Hf8Co4Sn3Sb (Cm)

Hf8Co4Sn3Sb was modelled from Hf2CoSn (P21/m) by replacing 25% of the Sn by Sb in an ordered pattern.

Method
Structure relaxed by r2SCAN in our DFT code. Also run on that structure: the hybrid HSE06 (our DFT code). Relaxed separately: PBEsol (our DFT code).

Computing times, on virtual CPUs of a shared Intel Xeon server
Method | k-points | One run
r2SCAN (our DFT code) | 5×5×4 | 5.1 min on 2 CPUs
r2SCAN (VASP) | 5×5×4 | not given
PBEsol (our DFT code) | 5×5×4 | 3.2 min on 2 CPUs
r2SCAN+rVV10 (our DFT code) | 5×5×4 | 3.3 min on 2 CPUs
HSE06 (our DFT code) | 5×5×4 | 4.9 min on 12 CPUs
HSEsol (our DFT code) | 5×5×4 | 4.3 min on 12 CPUs
PBEsol+DMFT (w2dynamics) | 6×6×4 | not given
One run is the wall time to compute the 16-atom cell from scratch, at fixed geometry with those k-points, plus any analysis of its bands, orbitals and charges, which differs between methods. DMFT's k-points and times are for primitive cells, which can have fewer atoms, and one run covers its bands and all the iterations of its loop.

The properties listed below are for a state with no moment on Co. HSE06 tends to make a metal's bands too wide and its moments too large, so a GGA is often nearer to measurement. The density of states is a broadened average over interpolated bands, and can be 20% or more from the value at the Fermi level itself.

Structure
The crystal is monoclinic (Cm). Its primitive cell in extended XYZ format, in Å:
16
Lattice="-5.6787 3.702 0.0122 -5.6787 -3.702 0.0122 3.4339 0 7.3699" pbc="T T T"
Co -6.834 -0.926 5.855
Co -1.142 -0.926 5.851
Co -6.785 0.932 1.555
Co -1.106 0.919 1.543
Sb -2.853 -0.926 2.14
Sn -8.538 -0.926 2.172
Sn 0.618 0.933 5.229
Sn -5.061 0.918 5.242
Hf -5.684 -0.926 2.925
Hf -5.669 2.777 2.941
Hf -2.241 -2.771 4.459
Hf -2.241 0.92 4.459
Hf -3.464 -0.926 7.037
Hf -3.47 2.777 7.01
Hf -4.459 -2.787 0.368
Hf -4.459 0.936 0.368

Properties
Formation energy (eV/atom): r2SCAN gives −0.370, PBEsol gives −0.432
Volume per atom (Å³): r2SCAN gives 19.39, PBEsol gives 18.93
Density of states within 0.4 eV of E_F (states/eV per atom): r2SCAN gives 0.67, HSE06 gives 0.50, PBEsol gives 0.77

It has no band gap in r2SCAN, and the states at the Fermi level are mainly Hf d and Co d. It has none in HSE06 or HSEsol either. Dynamical mean-field theory (PBEsol+DMFT in w2dynamics; U = 7.3 eV and J = 0.88 eV on Co d; a static U of 2 eV on Sb p) describes the paramagnet at 600 K. Such results depend on U and J, and some true Mott insulators stay metals. The paramagnet is a Fermi liquid. It has a mass enhancement of 1.1 and no large unscreened d moment.

Stability
At 0 K, the machine-learned potential PET-OMat-S finds no imaginary vibration in a supercell of 64 atoms.